Relaxed structures: ZrSeTe

In a sheet of ZrSeTe, every Zr atom was replaced by Sn or Hf. Each began in the structure of ZrSeTe, and the atoms and the in-plane lattice relaxed within its symmetry.

A sheet of ZrSeTe, relaxed in PBEsol (VASP):
3
Lattice="3.8123 0 0 -1.9062 3.3016 0 0 0 16.4296" pbc="T T F"
Te 0 0 6.519
Zr 1.906 1.101 8.411
Se 0 2.201 9.901

A sheet of ZrSeTe, relaxed in r2SCAN (GPAW):
3
Lattice="3.9103 0 0 -1.9551 3.3864 0 0 0 16.4296" pbc="T T F"
Te 0 0 6.557
Zr 1.955 1.129 8.409
Se 0 2.258 9.866

A sheet of SnSeTe, relaxed in PBEsol (VASP):
3
Lattice="3.914 0 0 -1.957 3.3896 0 0 0 16.3698" pbc="T T F"
Te 0 0 6.505
Sn 1.957 1.13 8.347
Se 0 2.26 9.9

A sheet of SnSeTe, relaxed in r2SCAN (GPAW):
3
Lattice="3.9737 0 0 -1.9869 3.4413 0 0 0 16.3698" pbc="T T F"
Te 0 0 6.545
Sn 1.987 1.147 8.334
Se 0 2.294 9.873

A sheet of HfSeTe, relaxed in PBEsol (VASP):
3
Lattice="3.7924 0 0 -1.8962 3.2843 0 0 0 16.3942" pbc="T T F"
Te 0 0 6.53
Hf 1.896 1.095 8.391
Se 0 2.19 9.87

A sheet of SnSeTe, held on the lattice of ZrSeTe, relaxed in PBEsol (VASP):
3
Lattice="3.8124 0 0 -1.9062 3.3017 0 0 0 16.4296" pbc="T T F"
Te 0 0 6.487
Sn 1.906 1.101 8.381
Se 0 2.201 9.963

A sheet of SnSeTe, held on the lattice of ZrSeTe, relaxed in PBE (GPAW):
3
Lattice="3.8763 0 0 -1.9381 3.3569 0 0 0 16.4296" pbc="T T F"
Te 0 0 6.484
Sn 1.938 1.119 8.38
Se 0 2.238 9.968

A sheet of SnSeTe, held on the lattice of ZrSeTe, relaxed in r2SCAN (GPAW):
3
Lattice="3.9101 0 0 -1.9551 3.3863 0 0 0 16.4296" pbc="T T F"
Te 0 0 6.547
Sn 1.955 1.129 8.365
Se 0 2.258 9.92
